Relaxed structures: Au2Ge2Te5

Films of Au2Ge2Te5 with (11-20) faces were cut to different thicknesses. Each has the bulk's composition, and bare surfaces. Indices refer to the conventional cell of the ordered crystal (P-3m1). The in-plane lattice was held at the bulk's, and all atoms relaxed.

Au2Ge2Te5 (P-3m1), relaxed in PBE (Quantum ESPRESSO):
{"group": "P-3m1", "cell": {"a": 4.217, "c": 15.287}, "sites": [["Au", "2c", 0, 0, 0.3323], ["Ge", "2d", "1/3", "2/3", 0.8868], ["Te", "1a", 0, 0, 0], ["Te", "2d", "1/3", "2/3", 0.2242], ["Te", "2d", "1/3", "2/3", 0.5683]]}

The (11-20) surface of Au2Ge2Te5 (P-3m1), 4.2 Å film, relaxed in PBE (Quantum ESPRESSO):
18
Lattice="15.2866 0 0 0 7.304 0 0 0 15.0968" pbc="T T F"
Te 0 3.652 6.348
Te 12.079 1.59 6.517
Te 6.731 1.735 6.519
Te 8.555 5.569 6.519
Te 3.207 5.714 6.517
Ge 1.545 1.009 6.738
Ge 13.742 6.295 6.738
Au 10.295 3.6 7.272
Au 4.992 3.704 7.272
Au 4.992 0.052 7.825
Au 10.295 7.252 7.825
Ge 13.742 2.643 8.358
Ge 1.545 4.661 8.358
Te 8.555 1.917 8.578
Te 3.207 2.062 8.58
Te 12.079 5.242 8.58
Te 6.731 5.387 8.578
Te 0 0 8.748

The (11-20) surface of Au2Ge2Te5 (P-3m1), 6.3 Å film, relaxed in PBE (Quantum ESPRESSO):
27
Lattice="15.2866 0 0 0 7.304 0 0 0 17.1935" pbc="T T F"
Te 0 3.652 6.345
Te 11.605 1.245 6.615
Ge 1.523 1.398 6.646
Te 6.425 1.502 6.565
Au 10.145 3.462 6.603
Au 5.141 3.842 6.603
Te 8.862 5.802 6.565
Ge 13.763 5.906 6.646
Te 3.682 6.059 6.615
Te 0 0 8.597
Au 5.094 0.094 8.597
Te 8.378 2.189 8.597
Te 3.141 2.399 8.597
Ge 13.459 2.398 8.597
Ge 1.828 4.906 8.597
Te 12.146 4.905 8.597
Te 6.909 5.115 8.597
Au 10.193 7.21 8.597
Ge 1.523 1.398 10.547
Ge 13.763 5.906 10.547
Te 11.605 1.245 10.579
Te 6.425 1.502 10.629
Au 10.145 3.462 10.591
Au 5.141 3.842 10.591
Te 8.862 5.802 10.629
Te 3.682 6.059 10.579
Te 0 3.652 10.849

The (11-20) surface of Au2Ge2Te5 (P-3m1), 8.4 Å film, relaxed in PBE (Quantum ESPRESSO):
36
Lattice="15.2866 0 0 0 7.304 0 0 0 19.2903" pbc="T T F"
Te 11.756 1.433 6.314
Te 0 3.652 6.344
Te 3.531 5.871 6.314
Te 6.712 1.59 6.588
Au 10.181 3.593 6.641
Au 5.106 3.711 6.641
Te 8.575 5.714 6.588
Ge 1.654 1.287 6.734
Ge 13.632 6.017 6.734
Ge 13.48 2.429 8.219
Ge 1.806 4.875 8.219
Au 5.043 0.072 8.27
Au 10.243 7.232 8.27
Te 0 0 8.539
Te 8.664 2.241 8.668
Te 3.301 2.288 8.692
Te 11.985 5.016 8.692
Te 6.623 5.063 8.668
Te 6.623 1.411 10.623
Te 11.985 1.364 10.598
Te 3.301 5.94 10.598
Te 8.664 5.893 10.623
Te 0 3.652 10.751
Au 10.243 3.58 11.021
Au 5.043 3.724 11.021
Ge 1.806 1.223 11.071
Ge 13.48 6.081 11.071
Au 5.106 0.059 12.649
Ge 13.632 2.365 12.556
Ge 1.654 4.939 12.556
Au 10.181 7.245 12.649
Te 8.575 2.062 12.702
Te 6.712 5.242 12.702
Te 0 0 12.947
Te 3.531 2.219 12.976
Te 11.756 5.085 12.976
